Relaxed structures: BaTi2O5

In BaTi2O5, every Ti atom was replaced by Si, Zr or Hf. Each began in the structure of BaTi2O5, and the atoms and the lattice relaxed within its symmetry.

BaHf2O5 (C2/m), relaxed in PBEsol (VASP):
{"group": "C2/m", "cell": {"a": 18.135, "b": 4.079, "c": 9.743, "beta": 102.47}, "sites": [["Ba", "2d", 0, 0.5, 0.5], ["Ba", "4i", 0.1474, 0.5, 0.9978], ["Hf", "4i", 0.0384, 0, 0.209], ["Hf", "4i", 0.1579, 0, 0.6805], ["Hf", "4i", 0.2087, 0, 0.3707], ["O", "2a", 0, 0, 0], ["O", "4i", 0.0375, 0.5, 0.223], ["O", "4i", 0.0511, 0, 0.6922], ["O", "4i", 0.1128, 0, 0.4391], ["O", "4i", 0.1498, 0, 0.1799], ["O", "4i", 0.1763, 0.5, 0.6597], ["O", "4i", 0.2039, 0, 0.8778], ["O", "4i", 0.237, 0.5, 0.3997]]}

BaHf2O5 (C2/m), held on the lattice of BaTi2O5, relaxed in PBEsol (VASP):
{"group": "C2/m", "cell": {"a": 16.861, "b": 3.913, "c": 9.433, "beta": 103.03}, "sites": [["Ba", "2d", 0, 0.5, 0.5], ["Ba", "4i", 0.1358, 0.5, 0.984], ["Hf", "4i", 0.0399, 0, 0.2096], ["Hf", "4i", 0.1617, 0, 0.6892], ["Hf", "4i", 0.2084, 0, 0.3699], ["O", "2a", 0, 0, 0], ["O", "4i", 0.0304, 0.5, 0.2134], ["O", "4i", 0.0502, 0, 0.6897], ["O", "4i", 0.1078, 0, 0.4379], ["O", "4i", 0.1549, 0, 0.1702], ["O", "4i", 0.1706, 0.5, 0.6528], ["O", "4i", 0.21, 0, 0.8891], ["O", "4i", 0.2326, 0.5, 0.3997]]}
